Relaxed structures: SmCuO3

In SmCuO3, every Cu atom was replaced by Ni, Ag or Au. Each began in the structure of SmCuO3, and the atoms and the lattice relaxed within its symmetry.

SmCuO3 (Pm-3m), spin-polarized, unstable to distortion according to a learned potential, relaxed in TM (VASP):
{"group": "Pm-3m", "cell": {"a": 3.793}, "sites": [["Cu", "1a", 0, 0, 0], ["O", "3d", 0, 0, 0.5], ["Sm", "1b", 0.5, 0.5, 0.5]]}

SmNiO3 (Pm-3m), spin-polarized, unstable to distortion according to a learned potential, relaxed in PBEsol (VASP):
{"group": "Pm-3m", "cell": {"a": 3.729}, "sites": [["Ni", "1a", 0, 0, 0], ["O", "3d", 0, 0, 0.5], ["Sm", "1b", 0.5, 0.5, 0.5]]}

SmAuO3 (Pm-3m), spin-polarized, unstable to distortion according to a learned potential, relaxed in TM (VASP):
{"group": "Pm-3m", "cell": {"a": 4.079}, "sites": [["Au", "1a", 0, 0, 0], ["O", "3d", 0, 0, 0.5], ["Sm", "1b", 0.5, 0.5, 0.5]]}

SmAuO3 (Pm-3m), held on the lattice of SmCuO3, spin-polarized, relaxed in PBEsol (VASP):
{"group": "Pm-3m", "cell": {"a": 3.769}, "sites": [["Au", "1a", 0, 0, 0], ["O", "3d", 0, 0, 0.5], ["Sm", "1b", 0.5, 0.5, 0.5]]}
